Relaxed structures: ScAg2Zn

One point defect at a time was put into ScAg2Zn: Sc vacancy; Ag-on-Sc antisite; Sc-on-Zn antisite. The perfect cell has 32 atoms. Its lattice was held, and the atoms relaxed.

ScAg2Zn (P4mm), relaxed in PBEsol:
{"group": "P4mm", "cell": {"a": 3.314, "c": 6.281}, "sites": [["Ag", "1a", 0, 0, 0.4786], ["Ag", "1b", 0.5, 0.5, 0.7348], ["Sc", "1a", 0, 0, 0.9986], ["Zn", "1b", 0.5, 0.5, 0.2666]]}

A neutral Sc vacancy in ScAg2Zn (P4mm), 32-atom cell, relaxed in r2SCAN:
{"group": "I4mm", "cell": {"a": 9.401, "c": 12.85}, "sites": [["Ag", "2a", 0, 0, 0.2261], ["Ag", "2a", 0, 0, 0.7352], ["Ag", "4b", 0, 0.5, 0.247], ["Ag", "8c", 0.2484, 0.2484, 0.2385], ["Ag", "8d", 0, 0.2393, 0.8699], ["Ag", "8d", 0, 0.2421, 0.3663], ["Sc", "2a", 0, 0, 0.506], ["Sc", "4b", 0, 0.5, 0.4976], ["Sc", "8c", 0.2473, 0.2473, 0.0002], ["Zn", "8d", 0, 0.2528, 0.1296], ["Zn", "8d", 0, 0.2546, 0.6352]]}

A neutral Sc vacancy in ScAg2Zn (P4mm), 32-atom cell, relaxed in PBEsol:
{"group": "I4mm", "cell": {"a": 9.373, "c": 12.562}, "sites": [["Ag", "2a", 0, 0, 0.2299], ["Ag", "2a", 0, 0, 0.7363], ["Ag", "4b", 0, 0.5, 0.2458], ["Ag", "8c", 0.2487, 0.2487, 0.2388], ["Ag", "8d", 0, 0.2388, 0.8717], ["Ag", "8d", 0, 0.2439, 0.3661], ["Sc", "2a", 0, 0, 0.5036], ["Sc", "4b", 0, 0.5, 0.4972], ["Sc", "8c", 0.2489, 0.2489, 0.9987], ["Zn", "8d", 0, 0.2493, 0.1283], ["Zn", "8d", 0, 0.2536, 0.6361]]}

A neutral Ag-on-Sc antisite in ScAg2Zn (P4mm), 32-atom cell, relaxed in r2SCAN:
{"group": "I4mm", "cell": {"a": 9.401, "c": 12.85}, "sites": [["Ag", "2a", 0, 0, 0.0064], ["Ag", "2a", 0, 0, 0.2364], ["Ag", "2a", 0, 0, 0.7342], ["Ag", "4b", 0, 0.5, 0.2442], ["Ag", "8c", 0.2478, 0.2478, 0.2383], ["Ag", "8d", 0, 0.2435, 0.8664], ["Ag", "8d", 0, 0.2469, 0.3679], ["Sc", "2a", 0, 0, 0.5026], ["Sc", "4b", 0, 0.5, 0.4983], ["Sc", "8c", 0.2459, 0.2459, 0.9999], ["Zn", "8d", 0, 0.2499, 0.1307], ["Zn", "8d", 0, 0.2535, 0.6342]]}

A neutral Ag-on-Sc antisite in ScAg2Zn (P4mm), 32-atom cell, relaxed in PBEsol:
{"group": "I4mm", "cell": {"a": 9.373, "c": 12.562}, "sites": [["Ag", "2a", 0, 0, 0.0056], ["Ag", "2a", 0, 0, 0.2381], ["Ag", "2a", 0, 0, 0.7356], ["Ag", "4b", 0, 0.5, 0.2436], ["Ag", "8c", 0.2481, 0.2481, 0.2386], ["Ag", "8d", 0, 0.2443, 0.867], ["Ag", "8d", 0, 0.2478, 0.3682], ["Sc", "2a", 0, 0, 0.501], ["Sc", "4b", 0, 0.5, 0.4977], ["Sc", "8c", 0.2462, 0.2462, 0.9986], ["Zn", "8d", 0, 0.2489, 0.1309], ["Zn", "8d", 0, 0.2529, 0.6345]]}

A neutral Sc-on-Zn antisite in ScAg2Zn (P4mm), 32-atom cell, relaxed in r2SCAN:
{"group": "I4mm", "cell": {"a": 9.401, "c": 12.85}, "sites": [["Ag", "2a", 0, 0, 0.3675], ["Ag", "2a", 0, 0, 0.8679], ["Ag", "4b", 0, 0.5, 0.3751], ["Ag", "8c", 0.249, 0.249, 0.3658], ["Ag", "8d", 0, 0.2508, 0.7361], ["Ag", "8d", 0, 0.2685, 0.2443], ["Sc", "2a", 0, 0, 0.1505], ["Sc", "8d", 0, 0.2459, 0.4997], ["Sc", "8d", 0, 0.2505, 0.9957], ["Zn", "2a", 0, 0, 0.6371], ["Zn", "4b", 0, 0.5, 0.1263], ["Zn", "8c", 0.241, 0.241, 0.1306]]}

A neutral Sc-on-Zn antisite in ScAg2Zn (P4mm), 32-atom cell, relaxed in PBEsol:
{"group": "I4mm", "cell": {"a": 9.373, "c": 12.562}, "sites": [["Ag", "2a", 0, 0, 0.3677], ["Ag", "2a", 0, 0, 0.8692], ["Ag", "4b", 0, 0.5, 0.3744], ["Ag", "8c", 0.2492, 0.2492, 0.3663], ["Ag", "8d", 0, 0.2507, 0.7366], ["Ag", "8d", 0, 0.2662, 0.2444], ["Sc", "2a", 0, 0, 0.1481], ["Sc", "8d", 0, 0.2465, 0.4986], ["Sc", "8d", 0, 0.251, 0.9949], ["Zn", "2a", 0, 0, 0.6369], ["Zn", "4b", 0, 0.5, 0.1277], ["Zn", "8c", 0.2418, 0.2418, 0.1314]]}
